Crystal record: AuAlNCl (R3m)

AuAlNCl was derived from AgAlNCl (R3m; itself made from ZnO by substitution) by replacing Ag by Au.

We optimised the atoms and lattice with plane-wave PBE+D3(BJ) in VASP, keeping the symmetry.

Computing times, on virtual CPUs of a shared server
Method | k-points | One run
PBE+D3(BJ) (VASP) | 12×12×12 | 3.3 min on 1 CPU
r2SCAN+D4 (VASP) | 12×12×12 | 5 min on 2 CPUs
One run is the wall time to compute the 4-atom cell from scratch, at fixed geometry with those k-points, plus any analysis of its bands, orbitals and charges, which differs between methods.

A machine-learned potential finds that this structure, once disturbed, distorts and gains at least 684 meV per atom. The density of states is a broadened average over interpolated bands, and can be 20% or more from the value at the Fermi level itself. The Fermi velocity is from interpolated bands, which at times puts it 10 to 20% too low.

The crystal is trigonal, R3m (No. 160, hexagonal axes), with a = 3.794 Å, c = 18.510 Å. Its sites are N 3a (0, 0, 0.6304); Al 3a (0, 0, 0.5332); Cl 3a (0, 0, 0.1297); Au 3a (0, 0, 0.9568).

Method | Formation energy (eV/atom) | Volume per atom (Å³) | Density of states at E_F (states/eV per atom) | Mean Fermi velocity (10⁵ m/s)
PBE+D3(BJ) | 0.217 | 19.23 | 0.52 | 2.1

It has no band gap in PBE+D3(BJ). Local-orbital vdW-DF-cx in the program SIESTA disagrees on the formation energy, giving 0.079 eV/atom.

In PBE+D3(BJ) it is unstable against its elements.